Relaxed structures: C22H12S2

Hydrostatic pressure was applied to C22H12S2. The atoms and the lattice relaxed at each pressure.

C22H12S2 (P21), relaxed in rVV10:
{"group": "P2_1", "cell": {"a": 6.057, "b": 7.564, "c": 16.203, "beta": 93.24}, "sites": [["C", "2a", 0.0099, 0.771, 0.2631], ["C", "2a", 0.0343, 0.804, 0.1781], ["C", "2a", 0.0461, 0.2049, 0.5673], ["C", "2a", 0.1179, 0.3134, 0.2056], ["C", "2a", 0.133, 0.2569, 0.8803], ["C", "2a", 0.1467, 0.2705, 0.9688], ["C", "2a", 0.1483, 0.7893, 0.4074], ["C", "2a", 0.1491, 0.2857, 0.1228], ["C", "2a", 0.176, 0.8203, 0.3248], ["C", "2a", 0.1899, 0.1878, 0.7107], ["C", "2a", 0.2108, 0.1551, 0.625], ["C", "2a", 0.2659, 0.2936, 0.3513], ["C", "2a", 0.2874, 0.2643, 0.2652], ["C", "2a", 0.3328, 0.1771, 0.853], ["C", "2a", 0.3421, 0.207, 0.0064], ["C", "2a", 0.3456, 0.6329, 0.7002], ["C", "2a", 0.3507, 0.2103, 0.095], ["C", "2a", 0.3608, 0.1428, 0.7704], ["C", "2a", 0.3735, 0.6609, 0.6173], ["C", "2a", 0.4313, 0.2432, 0.4086], ["C", "2a", 0.4845, 0.6578, 0.8468], ["C", "2a", 0.488, 0.1835, 0.2385], ["H", "2a", 0.0336, 0.8735, 0.7742], ["H", "2a", 0.0651, 0.1795, 0.5018], ["H", "2a", 0.1159, 0.3575, 0.3709], ["H", "2a", 0.1852, 0.867, 0.1589], ["H", "2a", 0.195, 0.5713, 0.7202], ["H", "2a", 0.2455, 0.619, 0.5715], ["H", "2a", 0.2755, 0.8309, 0.4535], ["H", "2a", 0.3257, 0.8846, 0.3055], ["H", "2a", 0.3319, 0.5983, 0.8665], ["H", "2a", 0.3608, 0.0901, 0.606], ["H", "2a", 0.412, 0.2663, 0.4742], ["H", "2a", 0.4884, 0.5814, 0.2495], ["S", "2a", 0.0414, 0.8386, 0.9596], ["S", "2a", 0.4731, 0.6311, 0.0646]]}

C22H12S2 (P21), relaxed in r2SCAN+D4:
{"group": "P2_1", "cell": {"a": 6.097, "b": 7.585, "c": 16.153, "beta": 93.36}, "sites": [["C", "2a", 0.0113, 0.7707, 0.2676], ["C", "2a", 0.0349, 0.8047, 0.1829], ["C", "2a", 0.0426, 0.2038, 0.5635], ["C", "2a", 0.1164, 0.3133, 0.1992], ["C", "2a", 0.1308, 0.2585, 0.8752], ["C", "2a", 0.1455, 0.2739, 0.9634], ["C", "2a", 0.1475, 0.2872, 0.1166], ["C", "2a", 0.149, 0.7879, 0.4112], ["C", "2a", 0.1758, 0.8195, 0.329], ["C", "2a", 0.1854, 0.1881, 0.7065], ["C", "2a", 0.2057, 0.155, 0.621], ["C", "2a", 0.2616, 0.2906, 0.3444], ["C", "2a", 0.2832, 0.263, 0.2586], ["C", "2a", 0.3277, 0.1785, 0.8481], ["C", "2a", 0.3387, 0.2107, 0.0007], ["C", "2a", 0.3467, 0.2127, 0.089], ["C", "2a", 0.3542, 0.6326, 0.7071], ["C", "2a", 0.3547, 0.1437, 0.7659], ["C", "2a", 0.3819, 0.6592, 0.6245], ["C", "2a", 0.425, 0.24, 0.4014], ["C", "2a", 0.4813, 0.1836, 0.232], ["C", "2a", 0.4907, 0.6596, 0.8531], ["H", "2a", 0.0331, 0.8727, 0.7806], ["H", "2a", 0.061, 0.1782, 0.4983], ["H", "2a", 0.1133, 0.3533, 0.364], ["H", "2a", 0.1834, 0.8677, 0.1639], ["H", "2a", 0.2057, 0.5717, 0.7272], ["H", "2a", 0.2557, 0.617, 0.5788], ["H", "2a", 0.2747, 0.8289, 0.4573], ["H", "2a", 0.323, 0.884, 0.3097], ["H", "2a", 0.3399, 0.6013, 0.8727], ["H", "2a", 0.3538, 0.0907, 0.6022], ["H", "2a", 0.4056, 0.2618, 0.4668], ["H", "2a", 0.4968, 0.5823, 0.254], ["S", "2a", 0.0388, 0.8418, 0.9654], ["S", "2a", 0.4815, 0.6334, 0.0699]]}

C22H12S2 (P21), at 2 GPa, relaxed in r2SCAN+D3(BJ):
{"group": "P2_1", "cell": {"a": 5.968, "b": 6.99, "c": 15.83, "beta": 92.26}, "sites": [["C", "2a", 0.0239, 0.7691, 0.283], ["C", "2a", 0.0325, 0.1954, 0.5449], ["C", "2a", 0.0494, 0.8071, 0.1967], ["C", "2a", 0.0942, 0.3085, 0.1913], ["C", "2a", 0.1213, 0.2629, 0.8615], ["C", "2a", 0.1282, 0.2794, 0.1072], ["C", "2a", 0.1344, 0.2796, 0.9512], ["C", "2a", 0.1661, 0.7811, 0.428], ["C", "2a", 0.1801, 0.1852, 0.6894], ["C", "2a", 0.1936, 0.8169, 0.3442], ["C", "2a", 0.2017, 0.1488, 0.6022], ["C", "2a", 0.2449, 0.2979, 0.3381], ["C", "2a", 0.2666, 0.2622, 0.2509], ["C", "2a", 0.3259, 0.1828, 0.8326], ["C", "2a", 0.3344, 0.2172, 0.9881], ["C", "2a", 0.3369, 0.2087, 0.0779], ["C", "2a", 0.3547, 0.1436, 0.7487], ["C", "2a", 0.3588, 0.6322, 0.7158], ["C", "2a", 0.3861, 0.6666, 0.6318], ["C", "2a", 0.4152, 0.2526, 0.3952], ["C", "2a", 0.4715, 0.1804, 0.223], ["C", "2a", 0.4971, 0.6543, 0.8637], ["H", "2a", 0.0521, 0.1663, 0.4786], ["H", "2a", 0.0606, 0.8696, 0.7877], ["H", "2a", 0.0919, 0.3635, 0.3587], ["H", "2a", 0.2028, 0.8723, 0.1766], ["H", "2a", 0.2062, 0.5678, 0.7369], ["H", "2a", 0.2559, 0.6252, 0.586], ["H", "2a", 0.2959, 0.8222, 0.4739], ["H", "2a", 0.3399, 0.5967, 0.8842], ["H", "2a", 0.3454, 0.8834, 0.3235], ["H", "2a", 0.3556, 0.0841, 0.5821], ["H", "2a", 0.3954, 0.2821, 0.4616], ["H", "2a", 0.4918, 0.5805, 0.2724], ["S", "2a", 0.062, 0.8334, 0.9753], ["S", "2a", 0.4778, 0.642, 0.0852]]}

C22H12S2 (P21), at 2 GPa, relaxed in rVV10:
{"group": "P2_1", "cell": {"a": 5.986, "b": 7.019, "c": 15.9, "beta": 92.11}, "sites": [["C", "2a", 0.0248, 0.7695, 0.2829], ["C", "2a", 0.0307, 0.1932, 0.5447], ["C", "2a", 0.05, 0.808, 0.1965], ["C", "2a", 0.0939, 0.3096, 0.1924], ["C", "2a", 0.1214, 0.2641, 0.8617], ["C", "2a", 0.1276, 0.2805, 0.108], ["C", "2a", 0.1343, 0.2807, 0.9515], ["C", "2a", 0.1682, 0.7795, 0.4281], ["C", "2a", 0.1795, 0.1847, 0.6892], ["C", "2a", 0.1954, 0.816, 0.3441], ["C", "2a", 0.2008, 0.1473, 0.602], ["C", "2a", 0.2458, 0.2984, 0.3393], ["C", "2a", 0.267, 0.2632, 0.2519], ["C", "2a", 0.3263, 0.1837, 0.8325], ["C", "2a", 0.3345, 0.2188, 0.9885], ["C", "2a", 0.3367, 0.2103, 0.0784], ["C", "2a", 0.3549, 0.1436, 0.7486], ["C", "2a", 0.3572, 0.6324, 0.7155], ["C", "2a", 0.3844, 0.6661, 0.6312], ["C", "2a", 0.4166, 0.2523, 0.3962], ["C", "2a", 0.4726, 0.1812, 0.2235], ["C", "2a", 0.4966, 0.6554, 0.8635], ["H", "2a", 0.0499, 0.1631, 0.4782], ["H", "2a", 0.0615, 0.8703, 0.7862], ["H", "2a", 0.0923, 0.3638, 0.3604], ["H", "2a", 0.2039, 0.5683, 0.7369], ["H", "2a", 0.204, 0.8732, 0.1761], ["H", "2a", 0.2535, 0.6242, 0.5856], ["H", "2a", 0.2991, 0.8195, 0.4739], ["H", "2a", 0.3391, 0.5978, 0.8845], ["H", "2a", 0.3482, 0.8823, 0.3233], ["H", "2a", 0.3551, 0.0821, 0.5816], ["H", "2a", 0.3969, 0.2809, 0.4629], ["H", "2a", 0.4911, 0.5803, 0.2727], ["S", "2a", 0.0647, 0.8337, 0.9747], ["S", "2a", 0.4756, 0.6436, 0.085]]}

C22H12S2 (P21), at 2 GPa, relaxed in r2SCAN+D4:
{"group": "P2_1", "cell": {"a": 5.974, "b": 7.01, "c": 15.839, "beta": 92.26}, "sites": [["C", "2a", 0.0235, 0.7692, 0.2828], ["C", "2a", 0.0325, 0.1958, 0.5452], ["C", "2a", 0.0491, 0.8069, 0.1967], ["C", "2a", 0.0945, 0.3083, 0.191], ["C", "2a", 0.1215, 0.2626, 0.8615], ["C", "2a", 0.1285, 0.2792, 0.1069], ["C", "2a", 0.1347, 0.2789, 0.9511], ["C", "2a", 0.1657, 0.7813, 0.4278], ["C", "2a", 0.1799, 0.1852, 0.6895], ["C", "2a", 0.1932, 0.8166, 0.344], ["C", "2a", 0.2016, 0.1494, 0.6024], ["C", "2a", 0.245, 0.2978, 0.3377], ["C", "2a", 0.2666, 0.262, 0.2505], ["C", "2a", 0.3257, 0.1825, 0.8326], ["C", "2a", 0.3343, 0.2166, 0.988], ["C", "2a", 0.3368, 0.2086, 0.0777], ["C", "2a", 0.3544, 0.1436, 0.7488], ["C", "2a", 0.3592, 0.6325, 0.7162], ["C", "2a", 0.3864, 0.6672, 0.6323], ["C", "2a", 0.4151, 0.2528, 0.3947], ["C", "2a", 0.4713, 0.1804, 0.2226], ["C", "2a", 0.4975, 0.6542, 0.864], ["H", "2a", 0.0522, 0.1671, 0.4788], ["H", "2a", 0.0602, 0.8692, 0.788], ["H", "2a", 0.092, 0.3631, 0.3582], ["H", "2a", 0.2024, 0.8718, 0.1765], ["H", "2a", 0.2067, 0.5683, 0.7372], ["H", "2a", 0.256, 0.6263, 0.5865], ["H", "2a", 0.2955, 0.8222, 0.4737], ["H", "2a", 0.3405, 0.5967, 0.8846], ["H", "2a", 0.345, 0.8829, 0.3233], ["H", "2a", 0.3555, 0.0851, 0.5823], ["H", "2a", 0.3954, 0.2824, 0.461], ["H", "2a", 0.4923, 0.5806, 0.2723], ["S", "2a", 0.0615, 0.8333, 0.9755], ["S", "2a", 0.4784, 0.6414, 0.0852]]}

C22H12S2 (P21), at 4 GPa, relaxed in r2SCAN+D3(BJ):
{"group": "P2_1", "cell": {"a": 5.86, "b": 6.739, "c": 15.719, "beta": 92.28}, "sites": [["C", "2a", 0.0283, 0.7673, 0.2844], ["C", "2a", 0.0335, 0.1966, 0.5424], ["C", "2a", 0.0561, 0.8062, 0.1978], ["C", "2a", 0.0877, 0.3064, 0.1927], ["C", "2a", 0.1179, 0.2631, 0.8611], ["C", "2a", 0.1232, 0.2756, 0.1081], ["C", "2a", 0.131, 0.2809, 0.9514], ["C", "2a", 0.1702, 0.7823, 0.4305], ["C", "2a", 0.1809, 0.1833, 0.688], ["C", "2a", 0.2005, 0.8162, 0.3461], ["C", "2a", 0.2055, 0.149, 0.6002], ["C", "2a", 0.2414, 0.2998, 0.3403], ["C", "2a", 0.2636, 0.2613, 0.2527], ["C", "2a", 0.3276, 0.1827, 0.8322], ["C", "2a", 0.336, 0.2191, 0.9885], ["C", "2a", 0.3373, 0.2065, 0.0788], ["C", "2a", 0.3535, 0.6312, 0.7135], ["C", "2a", 0.3586, 0.1424, 0.7479], ["C", "2a", 0.3816, 0.6676, 0.6291], ["C", "2a", 0.4155, 0.2558, 0.3978], ["C", "2a", 0.4734, 0.1789, 0.2248], ["C", "2a", 0.4934, 0.6521, 0.8623], ["H", "2a", 0.0553, 0.1691, 0.4756], ["H", "2a", 0.0707, 0.8683, 0.7865], ["H", "2a", 0.0846, 0.3662, 0.3609], ["H", "2a", 0.1976, 0.5659, 0.7346], ["H", "2a", 0.2132, 0.8725, 0.178], ["H", "2a", 0.2488, 0.6254, 0.583], ["H", "2a", 0.3015, 0.826, 0.4768], ["H", "2a", 0.3323, 0.5948, 0.8827], ["H", "2a", 0.3562, 0.8829, 0.3255], ["H", "2a", 0.3643, 0.0858, 0.5801], ["H", "2a", 0.3952, 0.2878, 0.4644], ["H", "2a", 0.4839, 0.5795, 0.273], ["S", "2a", 0.0713, 0.8284, 0.9747], ["S", "2a", 0.4721, 0.6444, 0.0851]]}

C22H12S2 (P21), at 4 GPa, relaxed in rVV10:
{"group": "P2_1", "cell": {"a": 5.89, "b": 6.773, "c": 15.787, "beta": 92.17}, "sites": [["C", "2a", 0.0293, 0.7666, 0.2841], ["C", "2a", 0.0324, 0.1945, 0.5425], ["C", "2a", 0.0564, 0.8068, 0.1973], ["C", "2a", 0.0885, 0.3083, 0.194], ["C", "2a", 0.1178, 0.2642, 0.8615], ["C", "2a", 0.1233, 0.278, 0.1092], ["C", "2a", 0.1308, 0.2828, 0.9519], ["C", "2a", 0.171, 0.7811, 0.4304], ["C", "2a", 0.1801, 0.1825, 0.6882], ["C", "2a", 0.2014, 0.8154, 0.3458], ["C", "2a", 0.2046, 0.1469, 0.6004], ["C", "2a", 0.2434, 0.2999, 0.3418], ["C", "2a", 0.2648, 0.2627, 0.2539], ["C", "2a", 0.3274, 0.1836, 0.8325], ["C", "2a", 0.3355, 0.2216, 0.9891], ["C", "2a", 0.337, 0.2092, 0.0794], ["C", "2a", 0.3521, 0.6311, 0.7133], ["C", "2a", 0.3578, 0.1421, 0.7482], ["C", "2a", 0.3797, 0.6657, 0.6285], ["C", "2a", 0.4178, 0.254, 0.399], ["C", "2a", 0.4748, 0.1806, 0.2254], ["C", "2a", 0.4931, 0.6542, 0.8619], ["H", "2a", 0.054, 0.1665, 0.4755], ["H", "2a", 0.0701, 0.8696, 0.7847], ["H", "2a", 0.0867, 0.3662, 0.363], ["H", "2a", 0.1961, 0.5661, 0.7348], ["H", "2a", 0.2136, 0.8734, 0.1773], ["H", "2a", 0.2469, 0.6218, 0.5827], ["H", "2a", 0.3025, 0.8248, 0.4767], ["H", "2a", 0.3321, 0.5969, 0.883], ["H", "2a", 0.3575, 0.8821, 0.3252], ["H", "2a", 0.3632, 0.0827, 0.5801], ["H", "2a", 0.3978, 0.2842, 0.4659], ["H", "2a", 0.4844, 0.579, 0.2729], ["S", "2a", 0.0726, 0.8301, 0.9738], ["S", "2a", 0.4709, 0.6463, 0.0846]]}

C22H12S2 (P21), at 4 GPa, relaxed in r2SCAN+D4:
{"group": "P2_1", "cell": {"a": 5.864, "b": 6.756, "c": 15.724, "beta": 92.3}, "sites": [["C", "2a", 0.0279, 0.7673, 0.2842], ["C", "2a", 0.0335, 0.1969, 0.5428], ["C", "2a", 0.0557, 0.8059, 0.1977], ["C", "2a", 0.0878, 0.3063, 0.1923], ["C", "2a", 0.1182, 0.2627, 0.8611], ["C", "2a", 0.1234, 0.2756, 0.1078], ["C", "2a", 0.1312, 0.2803, 0.9513], ["C", "2a", 0.1699, 0.7824, 0.4302], ["C", "2a", 0.1808, 0.1835, 0.6882], ["C", "2a", 0.2, 0.8161, 0.3459], ["C", "2a", 0.2053, 0.1493, 0.6005], ["C", "2a", 0.2413, 0.2997, 0.3398], ["C", "2a", 0.2635, 0.2612, 0.2523], ["C", "2a", 0.3273, 0.1824, 0.8323], ["C", "2a", 0.3358, 0.2187, 0.9884], ["C", "2a", 0.337, 0.2066, 0.0785], ["C", "2a", 0.3541, 0.6315, 0.7139], ["C", "2a", 0.3583, 0.1424, 0.7481], ["C", "2a", 0.3821, 0.668, 0.6295], ["C", "2a", 0.4152, 0.2559, 0.3972], ["C", "2a", 0.473, 0.1789, 0.2244], ["C", "2a", 0.4938, 0.6521, 0.8626], ["H", "2a", 0.0552, 0.1695, 0.476], ["H", "2a", 0.0704, 0.8681, 0.7869], ["H", "2a", 0.0847, 0.366, 0.3603], ["H", "2a", 0.1983, 0.5662, 0.735], ["H", "2a", 0.2125, 0.8721, 0.1778], ["H", "2a", 0.2493, 0.6262, 0.5835], ["H", "2a", 0.3012, 0.826, 0.4764], ["H", "2a", 0.3329, 0.5948, 0.883], ["H", "2a", 0.3555, 0.8828, 0.3252], ["H", "2a", 0.3639, 0.0862, 0.5804], ["H", "2a", 0.3951, 0.2881, 0.4638], ["H", "2a", 0.4843, 0.5795, 0.2729], ["S", "2a", 0.0706, 0.8286, 0.975], ["S", "2a", 0.4728, 0.6437, 0.0851]]}

C22H12S2 (P21), at 6 GPa, relaxed in r2SCAN+D3(BJ):
{"group": "P2_1", "cell": {"a": 5.777, "b": 6.567, "c": 15.639, "beta": 92.31}, "sites": [["C", "2a", 0.0316, 0.7654, 0.2852], ["C", "2a", 0.0348, 0.1992, 0.541], ["C", "2a", 0.0612, 0.8046, 0.1983], ["C", "2a", 0.0834, 0.3046, 0.1937], ["C", "2a", 0.1153, 0.2622, 0.8611], ["C", "2a", 0.1199, 0.272, 0.1089], ["C", "2a", 0.1285, 0.2812, 0.9517], ["C", "2a", 0.1727, 0.785, 0.432], ["C", "2a", 0.1815, 0.1817, 0.6873], ["C", "2a", 0.2052, 0.8165, 0.3472], ["C", "2a", 0.2086, 0.1497, 0.5991], ["C", "2a", 0.2391, 0.3015, 0.3419], ["C", "2a", 0.2617, 0.2603, 0.2542], ["C", "2a", 0.3286, 0.1815, 0.8322], ["C", "2a", 0.3374, 0.2195, 0.989], ["C", "2a", 0.338, 0.204, 0.0796], ["C", "2a", 0.3492, 0.6302, 0.7115], ["C", "2a", 0.3614, 0.1409, 0.7476], ["C", "2a", 0.3781, 0.6683, 0.6269], ["C", "2a", 0.416, 0.2586, 0.3997], ["C", "2a", 0.4753, 0.1773, 0.2264], ["C", "2a", 0.4902, 0.6497, 0.861], ["H", "2a", 0.0581, 0.1738, 0.4738], ["H", "2a", 0.0776, 0.8675, 0.7857], ["H", "2a", 0.0796, 0.3689, 0.3623], ["H", "2a", 0.1907, 0.5641, 0.7326], ["H", "2a", 0.2209, 0.8721, 0.1788], ["H", "2a", 0.2436, 0.6253, 0.5806], ["H", "2a", 0.3047, 0.8318, 0.4784], ["H", "2a", 0.3261, 0.5923, 0.8811], ["H", "2a", 0.3638, 0.8833, 0.3265], ["H", "2a", 0.371, 0.0879, 0.5789], ["H", "2a", 0.3954, 0.2932, 0.4664], ["H", "2a", 0.4779, 0.5784, 0.2732], ["S", "2a", 0.0777, 0.824, 0.9741], ["S", "2a", 0.468, 0.6448, 0.0849]]}

C22H12S2 (P21), at 6 GPa, relaxed in rVV10:
{"group": "P2_1", "cell": {"a": 5.805, "b": 6.61, "c": 15.711, "beta": 92.23}, "sites": [["C", "2a", 0.0319, 0.765, 0.2845], ["C", "2a", 0.0344, 0.1998, 0.5413], ["C", "2a", 0.0609, 0.8048, 0.1975], ["C", "2a", 0.0848, 0.3058, 0.1952], ["C", "2a", 0.1158, 0.2623, 0.8618], ["C", "2a", 0.1206, 0.2734, 0.1102], ["C", "2a", 0.1286, 0.2815, 0.9525], ["C", "2a", 0.173, 0.7861, 0.4315], ["C", "2a", 0.1814, 0.1812, 0.6877], ["C", "2a", 0.2058, 0.8164, 0.3465], ["C", "2a", 0.2081, 0.149, 0.5994], ["C", "2a", 0.2417, 0.3016, 0.3434], ["C", "2a", 0.2639, 0.2611, 0.2554], ["C", "2a", 0.3289, 0.1813, 0.8328], ["C", "2a", 0.3371, 0.2203, 0.9899], ["C", "2a", 0.3382, 0.2053, 0.0805], ["C", "2a", 0.3471, 0.6297, 0.711], ["C", "2a", 0.3612, 0.1403, 0.7481], ["C", "2a", 0.3757, 0.6661, 0.626], ["C", "2a", 0.4188, 0.257, 0.401], ["C", "2a", 0.477, 0.1777, 0.2271], ["C", "2a", 0.4895, 0.6506, 0.8604], ["H", "2a", 0.058, 0.1748, 0.4741], ["H", "2a", 0.0764, 0.8683, 0.7839], ["H", "2a", 0.0826, 0.3694, 0.3643], ["H", "2a", 0.1886, 0.5637, 0.7323], ["H", "2a", 0.2205, 0.8728, 0.1777], ["H", "2a", 0.2413, 0.6216, 0.5798], ["H", "2a", 0.3045, 0.8342, 0.478], ["H", "2a", 0.3256, 0.5928, 0.881], ["H", "2a", 0.3648, 0.8831, 0.3259], ["H", "2a", 0.3703, 0.0862, 0.5792], ["H", "2a", 0.3988, 0.2905, 0.468], ["H", "2a", 0.4778, 0.5778, 0.2728], ["S", "2a", 0.0784, 0.8251, 0.973], ["S", "2a", 0.4667, 0.645, 0.084]]}

C22H12S2 (P21), at 6 GPa, relaxed in r2SCAN+D4:
{"group": "P2_1", "cell": {"a": 5.781, "b": 6.577, "c": 15.638, "beta": 92.29}, "sites": [["C", "2a", 0.0312, 0.7653, 0.2851], ["C", "2a", 0.0348, 0.1993, 0.541], ["C", "2a", 0.0606, 0.8046, 0.1983], ["C", "2a", 0.0834, 0.3045, 0.1934], ["C", "2a", 0.1154, 0.2618, 0.861], ["C", "2a", 0.12, 0.2721, 0.1086], ["C", "2a", 0.1285, 0.2806, 0.9516], ["C", "2a", 0.1726, 0.7848, 0.4318], ["C", "2a", 0.1818, 0.1822, 0.6872], ["C", "2a", 0.2047, 0.8165, 0.3471], ["C", "2a", 0.2086, 0.1501, 0.5991], ["C", "2a", 0.2387, 0.3012, 0.3415], ["C", "2a", 0.2615, 0.2602, 0.2538], ["C", "2a", 0.3285, 0.1814, 0.8321], ["C", "2a", 0.3368, 0.2189, 0.9888], ["C", "2a", 0.3376, 0.204, 0.0793], ["C", "2a", 0.3498, 0.6306, 0.712], ["C", "2a", 0.3613, 0.141, 0.7476], ["C", "2a", 0.3786, 0.6687, 0.6273], ["C", "2a", 0.4156, 0.2588, 0.3993], ["C", "2a", 0.4746, 0.1772, 0.226], ["C", "2a", 0.4907, 0.6497, 0.8613], ["H", "2a", 0.0582, 0.1738, 0.4739], ["H", "2a", 0.0775, 0.8674, 0.786], ["H", "2a", 0.0792, 0.3685, 0.3619], ["H", "2a", 0.1914, 0.5646, 0.7329], ["H", "2a", 0.2202, 0.8719, 0.1786], ["H", "2a", 0.2441, 0.6263, 0.581], ["H", "2a", 0.3047, 0.8312, 0.4783], ["H", "2a", 0.3268, 0.5923, 0.8814], ["H", "2a", 0.3631, 0.8833, 0.3264], ["H", "2a", 0.3709, 0.0883, 0.5789], ["H", "2a", 0.395, 0.2936, 0.466], ["H", "2a", 0.4783, 0.5784, 0.2733], ["S", "2a", 0.0769, 0.8244, 0.9743], ["S", "2a", 0.4686, 0.6442, 0.085]]}
